Relaxed structures: AlAs

A uniaxial stress strained AlAs along [001]. Positive strain is tensile. The atoms and the rest of the lattice relaxed, so that the only stress is the imposed one.

AlAs (F-43m), relaxed in PBEsol (VASP):
{"group": "F-43m", "cell": {"a": 5.681}, "sites": [["Al", "4a", 0, 0, 0], ["As", "4c", 0.25, 0.25, 0.25]]}

AlAs (F-43m), relaxed in revPBE (ABINIT):
{"group": "F-43m", "cell": {"a": 5.754}, "sites": [["Al", "4a", 0, 0, 0], ["As", "4c", 0.25, 0.25, 0.25]]}

AlAs (F-43m), relaxed in r2SCAN+D3(BJ) (GPAW):
{"group": "F-43m", "cell": {"a": 5.658}, "sites": [["Al", "4a", 0, 0, 0], ["As", "4c", 0.25, 0.25, 0.25]]}

AlAs (F-43m), -1.6% uniaxial strain along [001], relaxed in PBEsol (VASP):
{"group": "I-4m2", "cell": {"a": 4.039, "c": 5.59}, "sites": [["Al", "2a", 0, 0, 0], ["As", "2c", 0, 0.5, 0.25]]}

AlAs (F-43m), -1.6% uniaxial strain along [001], relaxed in revPBE (ABINIT):
{"group": "I-4m2", "cell": {"a": 4.09, "c": 5.662}, "sites": [["Al", "2a", 0, 0, 0], ["As", "2c", 0, 0.5, 0.25]]}

AlAs (F-43m), -1.6% uniaxial strain along [001], relaxed in PBE+D3 (CP2K):
{"group": "I-4m2", "cell": {"a": 4.051, "c": 5.607}, "sites": [["Al", "2a", 0, 0, 0], ["As", "2d", 0, 0.5, 0.75]]}

AlAs (F-43m), -0.8% uniaxial strain along [001], relaxed in PBEsol (VASP):
{"group": "I-4m2", "cell": {"a": 4.028, "c": 5.636}, "sites": [["Al", "2a", 0, 0, 0], ["As", "2c", 0, 0.5, 0.25]]}

AlAs (F-43m), -0.8% uniaxial strain along [001], relaxed in revPBE (ABINIT):
{"group": "I-4m2", "cell": {"a": 4.079, "c": 5.708}, "sites": [["Al", "2a", 0, 0, 0], ["As", "2c", 0, 0.5, 0.25]]}

AlAs (F-43m), -0.8% uniaxial strain along [001], relaxed in PBE+D3 (CP2K):
{"group": "I-4m2", "cell": {"a": 4.04, "c": 5.652}, "sites": [["Al", "2a", 0, 0, 0], ["As", "2c", 0, 0.5, 0.25]]}

AlAs (F-43m), +0.8% uniaxial strain along [001], relaxed in PBEsol (VASP):
{"group": "I-4m2", "cell": {"a": 4.007, "c": 5.727}, "sites": [["Al", "2a", 0, 0, 0], ["As", "2c", 0, 0.5, 0.25]]}

AlAs (F-43m), +0.8% uniaxial strain along [001], relaxed in revPBE (ABINIT):
{"group": "I-4m2", "cell": {"a": 4.059, "c": 5.8}, "sites": [["Al", "2a", 0, 0, 0], ["As", "2c", 0, 0.5, 0.25]]}

AlAs (F-43m), +0.8% uniaxial strain along [001], relaxed in PBE+D3 (CP2K):
{"group": "I-4m2", "cell": {"a": 4.018, "c": 5.743}, "sites": [["Al", "2a", 0, 0, 0], ["As", "2c", 0, 0.5, 0.25]]}

AlAs (F-43m), +1.6% uniaxial strain along [001], relaxed in PBEsol (VASP):
{"group": "I-4m2", "cell": {"a": 3.996, "c": 5.772}, "sites": [["Al", "2a", 0, 0, 0], ["As", "2c", 0, 0.5, 0.25]]}

AlAs (F-43m), +1.6% uniaxial strain along [001], relaxed in revPBE (ABINIT):
{"group": "I-4m2", "cell": {"a": 4.049, "c": 5.846}, "sites": [["Al", "2a", 0, 0, 0], ["As", "2c", 0, 0.5, 0.25]]}

AlAs (F-43m), +1.6% uniaxial strain along [001], relaxed in r2SCAN+D3(BJ) (GPAW):
{"group": "I-4m2", "cell": {"a": 3.98, "c": 5.749}, "sites": [["Al", "2a", 0, 0, 0], ["As", "2c", 0, 0.5, 0.25]]}

AlAs (F-43m), +1.6% uniaxial strain along [001], relaxed in PBE+D3 (CP2K):
{"group": "I-4m2", "cell": {"a": 4.008, "c": 5.789}, "sites": [["Al", "2a", 0, 0, 0], ["As", "2c", 0, 0.5, 0.25]]}

AlAs (F-43m), +1.6% uniaxial strain along [001], other dimensions held, relaxed in PBEsol (VASP):
{"group": "I-4m2", "cell": {"a": 4.017, "c": 5.772}, "sites": [["Al", "2a", 0, 0, 0], ["As", "2c", 0, 0.5, 0.25]]}

AlAs (F-43m), +1.6% uniaxial strain along [001], other dimensions held, relaxed in revPBE (ABINIT):
{"group": "I-4m2", "cell": {"a": 4.069, "c": 5.846}, "sites": [["Al", "2a", 0, 0, 0], ["As", "2c", 0, 0.5, 0.25]]}

AlAs (F-43m), +1.6% uniaxial strain along [001], other dimensions held, relaxed in PBE+D3 (CP2K):
{"group": "I-4m2", "cell": {"a": 4.029, "c": 5.789}, "sites": [["Al", "2a", 0, 0, 0], ["As", "2c", 0, 0.5, 0.25]]}
